Computed properties of In4P3I3 (P2/m)

This crystal was modelled from In4As3Br3 (P-1; itself made from In2Se3 by substitution) by replacing Br by I, then replacing As by P.

The geometry is from PBEsol (420 eV cutoff) under symmetry constraints. Values from the machine-learned potential SevenNet-0 follow a separate relaxation.

Computing times, on virtual CPUs of a shared Intel Xeon (Granite Rapids) server
Method | k-points | One run
PBEsol | 8×5×4 | 3.7 min on 1 CPU
r2SCAN+D3(BJ)-ATM | 8×5×4 | 3.6 min on 2 CPUs
SevenNet-0 | n/a | under 1 s on 1 CPU
One run is the wall time to compute the 10-atom cell from scratch, at fixed geometry with those k-points, plus any analysis of its bands, orbitals and charges, which differs between methods.

A machine-learned potential finds that this structure, once disturbed, distorts and gains at least 52 meV per atom. The density of states is a broadened average over interpolated bands, and can be 20% or more from the value at the Fermi level itself. The formation energy's elemental references include the I2 molecule and orthorhombic P.

Property | PBEsol | SevenNet-0
Formation energy (eV/atom) | −0.211 | −0.238
Volume per atom (Å³) | 27.50 | 30.91
Bulk modulus (GPa) | n/a | 24
Density of states at E_F (states/eV per atom) | 0.38 | n/a

It has no band gap in PBEsol.

At 0 K, SevenNet-0 finds it unstable, with imaginary vibration at the zone centre (down to 63i cm⁻¹).

The crystal is monoclinic (P2/m). Its primitive cell in fractional coordinates:
a, b, c = 4.207, 7.283, 8.982 Å; α, β, γ = 92.48°, 90°, 90°
P 0 0.5727 0.611
P 0.5 0.5 0
P 0 0.4273 0.389
I 0 0 0
I 0.5 0.8702 0.3395
I 0.5 0.1298 0.6605
In 0 0.6489 0.1637
In 0.5 0.7263 0.7456
In 0.5 0.2737 0.2544
In 0 0.3511 0.8363